Relaxed structures: Mg2Cd2S3Se

In Mg2Cd2S3Se, one Cd atom in 8 (next to 1 S and 3 Se) was replaced by In or Hg. All runs used one cell of 32 atoms, in which the atoms and the lattice relaxed.

Mg2Cd2S3Se (P3m1), relaxed in LDA (our DFT code):
{"group": "P3m1", "cell": {"a": 4.072, "c": 13.181}, "sites": [["Cd", "1c", "2/3", "1/3", 0.5018], ["Cd", "1c", "2/3", "1/3", 0.9895], ["Mg", "1a", 0, 0, 0.2608], ["Mg", "1a", 0, 0, 0.749], ["S", "1a", 0, 0, 0.5648], ["S", "1c", "2/3", "1/3", 0.3122], ["S", "1c", "2/3", "1/3", 0.8007], ["Se", "1a", 0, 0, 0.0671]]}

Mg2Cd2S3Se (P3m1), relaxed in r2SCAN+D3(BJ) (our DFT code):
{"group": "P3m1", "cell": {"a": 4.112, "c": 13.371}, "sites": [["Cd", "1c", "2/3", "1/3", 0.5014], ["Cd", "1c", "2/3", "1/3", 0.9894], ["Mg", "1a", 0, 0, 0.2603], ["Mg", "1a", 0, 0, 0.7487], ["S", "1a", 0, 0, 0.566], ["S", "1c", "2/3", "1/3", 0.3116], ["S", "1c", "2/3", "1/3", 0.8002], ["Se", "1a", 0, 0, 0.0683]]}

In substituting for Cd (next to 1 S and 3 Se) in Mg2Cd2S3Se (P3m1), 1 in 8, spin-polarized, relaxed in r2SCAN (our DFT code):
{"group": "P3m1", "cell": {"a": 8.267, "c": 13.582}, "sites": [["Cd", "1a", 0, 0, 0.5047], ["Cd", "3d", 0.0011, 0.5006, 0.9891], ["Cd", "3d", 0.5016, 0.0032, 0.5005], ["In", "1a", 0, 0, 0.9873], ["Mg", "1c", "2/3", "1/3", 0.2582], ["Mg", "1c", "2/3", "1/3", 0.75], ["Mg", "3d", 0.1671, 0.3342, 0.2644], ["Mg", "3d", 0.1679, 0.3357, 0.7441], ["S", "1a", 0, 0, 0.3147], ["S", "1a", 0, 0, 0.7854], ["S", "1c", "2/3", "1/3", 0.5689], ["S", "3d", 0.0014, 0.5007, 0.8016], ["S", "3d", 0.1683, 0.3365, 0.5636], ["S", "3d", 0.5013, 0.0026, 0.3128], ["Se", "1c", "2/3", "1/3", 0.0668], ["Se", "3d", 0.1695, 0.3391, 0.0733]]}

In substituting for Cd (next to 1 S and 3 Se) in Mg2Cd2S3Se (P3m1), 1 in 8, spin-polarized, relaxed in PBEsol (VASP):
{"group": "P3m1", "cell": {"a": 8.249, "c": 13.444}, "sites": [["Cd", "1a", 0, 0, 0.5024], ["Cd", "3d", 0.5007, 0.0014, 0.9877], ["Cd", "3d", 0.501, 0.002, 0.5016], ["In", "1a", 0, 0, 0.9914], ["Mg", "1c", "2/3", "1/3", 0.2606], ["Mg", "1c", "2/3", "1/3", 0.7489], ["Mg", "3d", 0.1674, 0.3347, 0.7453], ["Mg", "3d", 0.1676, 0.3353, 0.2647], ["S", "1a", 0, 0, 0.3123], ["S", "1a", 0, 0, 0.7936], ["S", "1c", "2/3", "1/3", 0.5668], ["S", "3d", 0.0008, 0.5004, 0.8003], ["S", "3d", 0.1673, 0.3345, 0.5633], ["S", "3d", 0.5011, 0.0022, 0.313], ["Se", "1c", "2/3", "1/3", 0.0671], ["Se", "3d", 0.1708, 0.3415, 0.0711]]}

In substituting for Cd (next to 1 S and 3 Se) in Mg2Cd2S3Se (P3m1), 1 in 8, spin-polarized, relaxed in LDA (our DFT code) (doubtful):
{"group": "P3m1", "cell": {"a": 8.156, "c": 13.291}, "sites": [["Cd", "1a", 0, 0, 0.5018], ["Cd", "3d", 0.5008, 0.0015, 0.5019], ["Cd", "3d", 0.5012, 0.0025, 0.9873], ["In", "1a", 0, 0, 0.9923], ["Mg", "1c", "2/3", "1/3", 0.2611], ["Mg", "1c", "2/3", "1/3", 0.7483], ["Mg", "3d", 0.1674, 0.3348, 0.7455], ["Mg", "3d", 0.1677, 0.3354, 0.2643], ["S", "1a", 0, 0, 0.3121], ["S", "1a", 0, 0, 0.7961], ["S", "1c", "2/3", "1/3", 0.566], ["S", "3d", 0.0006, 0.5003, 0.8005], ["S", "3d", 0.1669, 0.3338, 0.5632], ["S", "3d", 0.5009, 0.0017, 0.3133], ["Se", "1c", "2/3", "1/3", 0.0674], ["Se", "3d", 0.171, 0.342, 0.0702]]}

In substituting for Cd (next to 1 S and 3 Se) in Mg2Cd2S3Se (P3m1), 1 in 8, spin-polarized, relaxed in r2SCAN+D3(BJ) (our DFT code):
{"group": "P3m1", "cell": {"a": 8.221, "c": 13.516}, "sites": [["Cd", "1a", 0, 0, 0.5049], ["Cd", "3d", 0.0014, 0.5007, 0.989], ["Cd", "3d", 0.5017, 0.0035, 0.5002], ["In", "1a", 0, 0, 0.9867], ["Mg", "1c", "2/3", "1/3", 0.2581], ["Mg", "1c", "2/3", "1/3", 0.7503], ["Mg", "3d", 0.167, 0.334, 0.2646], ["Mg", "3d", 0.168, 0.3359, 0.7442], ["S", "1a", 0, 0, 0.3148], ["S", "1a", 0, 0, 0.7847], ["S", "1c", "2/3", "1/3", 0.5692], ["S", "3d", 0.0015, 0.5008, 0.8015], ["S", "3d", 0.1684, 0.3368, 0.5636], ["S", "3d", 0.5013, 0.0027, 0.3126], ["Se", "1c", "2/3", "1/3", 0.067], ["Se", "3d", 0.1693, 0.3385, 0.0737]]}

Hg substituting for Cd (next to 1 S and 3 Se) in Mg2Cd2S3Se (P3m1), 1 in 8, relaxed in r2SCAN (our DFT code):
{"group": "P3m1", "cell": {"a": 8.271, "c": 13.452}, "sites": [["Cd", "1a", 0, 0, 0.502], ["Cd", "3d", 0.5001, 0.0002, 0.5015], ["Cd", "3d", 0.5002, 0.0005, 0.9895], ["Hg", "1a", 0, 0, 0.9877], ["Mg", "1c", "2/3", "1/3", 0.2601], ["Mg", "1c", "2/3", "1/3", 0.7486], ["Mg", "3d", 0.1665, 0.333, 0.2608], ["Mg", "3d", 0.1671, 0.3342, 0.7484], ["S", "1a", 0, 0, 0.3122], ["S", "1a", 0, 0, 0.7978], ["S", "1c", "2/3", "1/3", 0.5661], ["S", "3d", 0.1668, 0.3337, 0.5658], ["S", "3d", 0.5, 0, 0.8005], ["S", "3d", 0.5001, 0.0002, 0.3119], ["Se", "1c", "2/3", "1/3", 0.0681], ["Se", "3d", 0.1676, 0.3353, 0.0686]]}

Hg substituting for Cd (next to 1 S and 3 Se) in Mg2Cd2S3Se (P3m1), 1 in 8, relaxed in PBEsol (VASP):
{"group": "P3m1", "cell": {"a": 8.243, "c": 13.34}, "sites": [["Cd", "1a", 0, 0, 0.5022], ["Cd", "3d", 0.5001, 0.0002, 0.5017], ["Cd", "3d", 0.5002, 0.0005, 0.9894], ["Hg", "1a", 0, 0, 0.988], ["Mg", "1c", "2/3", "1/3", 0.2609], ["Mg", "1c", "2/3", "1/3", 0.7491], ["Mg", "3d", 0.1666, 0.3331, 0.2616], ["Mg", "3d", 0.1671, 0.3341, 0.7489], ["S", "1a", 0, 0, 0.3123], ["S", "1a", 0, 0, 0.7978], ["S", "1c", "2/3", "1/3", 0.5652], ["S", "3d", 0.1668, 0.3336, 0.565], ["S", "3d", 0.5, 0.0001, 0.8004], ["S", "3d", 0.5001, 0.0002, 0.312], ["Se", "1c", "2/3", "1/3", 0.0675], ["Se", "3d", 0.1677, 0.3354, 0.068]]}

Hg substituting for Cd (next to 1 S and 3 Se) in Mg2Cd2S3Se (P3m1), 1 in 8, relaxed in LDA (our DFT code):
{"group": "P3m1", "cell": {"a": 8.147, "c": 13.19}, "sites": [["Cd", "1a", 0, 0, 0.5024], ["Cd", "3d", 0.5001, 0.0003, 0.5018], ["Cd", "3d", 0.5002, 0.0004, 0.9894], ["Hg", "1a", 0, 0, 0.9876], ["Mg", "1c", "2/3", "1/3", 0.2607], ["Mg", "1c", "2/3", "1/3", 0.7491], ["Mg", "3d", 0.1666, 0.3331, 0.2614], ["Mg", "3d", 0.1671, 0.3342, 0.7488], ["S", "1a", 0, 0, 0.3128], ["S", "1a", 0, 0, 0.7979], ["S", "1c", "2/3", "1/3", 0.5649], ["S", "3d", 0.1668, 0.3337, 0.5646], ["S", "3d", 0.5, 0.0001, 0.8008], ["S", "3d", 0.5001, 0.0002, 0.3124], ["Se", "1c", "2/3", "1/3", 0.0671], ["Se", "3d", 0.1677, 0.3355, 0.0678]]}

Hg substituting for Cd (next to 1 S and 3 Se) in Mg2Cd2S3Se (P3m1), 1 in 8, relaxed in r2SCAN+D3(BJ) (our DFT code):
{"group": "P3m1", "cell": {"a": 8.226, "c": 13.383}, "sites": [["Cd", "1a", 0, 0, 0.502], ["Cd", "3d", 0.5001, 0.0003, 0.5014], ["Cd", "3d", 0.5002, 0.0004, 0.9894], ["Hg", "1a", 0, 0, 0.9871], ["Mg", "1c", "2/3", "1/3", 0.2602], ["Mg", "1c", "2/3", "1/3", 0.7488], ["Mg", "3d", 0.1665, 0.333, 0.2609], ["Mg", "3d", 0.1672, 0.3344, 0.7485], ["S", "1a", 0, 0, 0.3122], ["S", "1a", 0, 0, 0.7973], ["S", "1c", "2/3", "1/3", 0.5663], ["S", "3d", 0.1669, 0.3337, 0.566], ["S", "3d", 0.5, 0, 0.8004], ["S", "3d", 0.5001, 0.0002, 0.3118], ["Se", "1c", "2/3", "1/3", 0.0684], ["Se", "3d", 0.1675, 0.3351, 0.069]]}
